Relaxed structures: Hf2Zr2O

In Hf2Zr2O, every Zr atom was replaced by Ti or Sn. Each began in the structure of Hf2Zr2O, and the atoms and the lattice relaxed within its symmetry.

Hf2Zr2O (P4/mmm), relaxed in AM05 (VASP):
{"group": "P4/mmm", "cell": {"a": 4.509, "c": 4.398}, "sites": [["Hf", "1a", 0, 0, 0], ["Hf", "1c", 0.5, 0.5, 0], ["O", "1b", 0, 0, 0.5], ["Zr", "2e", 0, 0.5, 0.5]]}

Hf2Zr2O (P4/mmm), relaxed in LAK (VASP):
{"group": "P4/mmm", "cell": {"a": 4.643, "c": 4.477}, "sites": [["Hf", "1a", 0, 0, 0], ["Hf", "1c", 0.5, 0.5, 0], ["O", "1b", 0, 0, 0.5], ["Zr", "2e", 0, 0.5, 0.5]]}

Hf2Zr2O (P4/mmm), relaxed in HSE06 (our DFT code):
{"group": "P4/mmm", "cell": {"a": 4.554, "c": 4.472}, "sites": [["Hf", "1a", 0, 0, 0], ["Hf", "1c", 0.5, 0.5, 0], ["O", "1b", 0, 0, 0.5], ["Zr", "2e", 0, 0.5, 0.5]]}

Hf2Ti2O (P4/mmm), relaxed in PBEsol (our DFT code):
{"group": "P4/mmm", "cell": {"a": 4.206, "c": 4.419}, "sites": [["Hf", "1a", 0, 0, 0], ["Hf", "1c", 0.5, 0.5, 0], ["O", "1b", 0, 0, 0.5], ["Ti", "2e", 0, 0.5, 0.5]]}

Hf2Ti2O (P4/mmm), relaxed in AM05 (VASP):
{"group": "P4/mmm", "cell": {"a": 4.217, "c": 4.39}, "sites": [["Hf", "1a", 0, 0, 0], ["Hf", "1c", 0.5, 0.5, 0], ["O", "1b", 0, 0, 0.5], ["Ti", "2e", 0, 0.5, 0.5]]}

Hf2Ti2O (P4/mmm), relaxed in BEEF-vdW (VASP):
{"group": "P4/mmm", "cell": {"a": 4.285, "c": 4.446}, "sites": [["Hf", "1a", 0, 0, 0], ["Hf", "1c", 0.5, 0.5, 0], ["O", "1b", 0, 0, 0.5], ["Ti", "2e", 0, 0.5, 0.5]]}

Hf2Ti2O (P4/mmm), relaxed in LAK (VASP):
{"group": "P4/mmm", "cell": {"a": 4.333, "c": 4.471}, "sites": [["Hf", "1a", 0, 0, 0], ["Hf", "1c", 0.5, 0.5, 0], ["O", "1b", 0, 0, 0.5], ["Ti", "2e", 0, 0.5, 0.5]]}

Hf2Ti2O (P4/mmm), relaxed in HSE06 (our DFT code):
{"group": "P4/mmm", "cell": {"a": 4.261, "c": 4.439}, "sites": [["Hf", "1a", 0, 0, 0], ["Hf", "1c", 0.5, 0.5, 0], ["O", "1b", 0, 0, 0.5], ["Ti", "2e", 0, 0.5, 0.5]]}

Hf2Sn2O (P4/mmm), unstable to distortion according to a learned potential, relaxed in PBEsol (our DFT code):
{"group": "P4/mmm", "cell": {"a": 4.828, "c": 4.103}, "sites": [["Hf", "1a", 0, 0, 0], ["Hf", "1c", 0.5, 0.5, 0], ["O", "1b", 0, 0, 0.5], ["Sn", "2e", 0, 0.5, 0.5]]}

Hf2Sn2O (P4/mmm), unstable to distortion according to a learned potential, relaxed in AM05 (VASP):
{"group": "P4/mmm", "cell": {"a": 4.817, "c": 4.091}, "sites": [["Hf", "1a", 0, 0, 0], ["Hf", "1c", 0.5, 0.5, 0], ["O", "1b", 0, 0, 0.5], ["Sn", "2e", 0, 0.5, 0.5]]}

Hf2Sn2O (P4/mmm), unstable to distortion according to a learned potential, relaxed in BEEF-vdW (VASP):
{"group": "P4/mmm", "cell": {"a": 4.921, "c": 4.136}, "sites": [["Hf", "1a", 0, 0, 0], ["Hf", "1c", 0.5, 0.5, 0], ["O", "1b", 0, 0, 0.5], ["Sn", "2e", 0, 0.5, 0.5]]}

Hf2Sn2O (P4/mmm), unstable to distortion according to a learned potential, relaxed in LAK (VASP):
{"group": "P4/mmm", "cell": {"a": 4.932, "c": 4.137}, "sites": [["Hf", "1a", 0, 0, 0], ["Hf", "1c", 0.5, 0.5, 0], ["O", "1b", 0, 0, 0.5], ["Sn", "2e", 0, 0.5, 0.5]]}

Hf2Sn2O (P4/mmm), unstable to distortion according to a learned potential, relaxed in HSE06 (our DFT code):
{"group": "P4/mmm", "cell": {"a": 4.864, "c": 4.121}, "sites": [["Hf", "1a", 0, 0, 0], ["Hf", "1c", 0.5, 0.5, 0], ["O", "1b", 0, 0, 0.5], ["Sn", "2e", 0, 0.5, 0.5]]}

Hf2Ti2O (P4/mmm), held on the lattice of Hf2Zr2O, relaxed in r2SCAN (our DFT code):
{"group": "P4/mmm", "cell": {"a": 4.559, "c": 4.451}, "sites": [["Hf", "1a", 0, 0, 0], ["Hf", "1c", 0.5, 0.5, 0], ["O", "1b", 0, 0, 0.5], ["Ti", "2e", 0, 0.5, 0.5]]}

Hf2Ti2O (P4/mmm), held on the lattice of Hf2Zr2O, relaxed in PBEsol (our DFT code):
{"group": "P4/mmm", "cell": {"a": 4.503, "c": 4.421}, "sites": [["Hf", "1a", 0, 0, 0], ["Hf", "1c", 0.5, 0.5, 0], ["O", "1b", 0, 0, 0.5], ["Ti", "2e", 0, 0.5, 0.5]]}

Hf2Ti2O (P4/mmm), held on the lattice of Hf2Zr2O, relaxed in AM05 (VASP):
{"group": "P4/mmm", "cell": {"a": 4.509, "c": 4.398}, "sites": [["Hf", "1a", 0, 0, 0], ["Hf", "1c", 0.5, 0.5, 0], ["O", "1b", 0, 0, 0.5], ["Ti", "2e", 0, 0.5, 0.5]]}

Hf2Ti2O (P4/mmm), held on the lattice of Hf2Zr2O, relaxed in BEEF-vdW (VASP):
{"group": "P4/mmm", "cell": {"a": 4.579, "c": 4.46}, "sites": [["Hf", "1a", 0, 0, 0], ["Hf", "1c", 0.5, 0.5, 0], ["O", "1b", 0, 0, 0.5], ["Ti", "2e", 0, 0.5, 0.5]]}

Hf2Ti2O (P4/mmm), held on the lattice of Hf2Zr2O, relaxed in LAK (VASP):
{"group": "P4/mmm", "cell": {"a": 4.643, "c": 4.477}, "sites": [["Hf", "1a", 0, 0, 0], ["Hf", "1c", 0.5, 0.5, 0], ["O", "1b", 0, 0, 0.5], ["Ti", "2e", 0, 0.5, 0.5]]}

Hf2Ti2O (P4/mmm), held on the lattice of Hf2Zr2O, relaxed in HSE06 (our DFT code):
{"group": "P4/mmm", "cell": {"a": 4.554, "c": 4.472}, "sites": [["Hf", "1a", 0, 0, 0], ["Hf", "1c", 0.5, 0.5, 0], ["O", "1b", 0, 0, 0.5], ["Ti", "2e", 0, 0.5, 0.5]]}
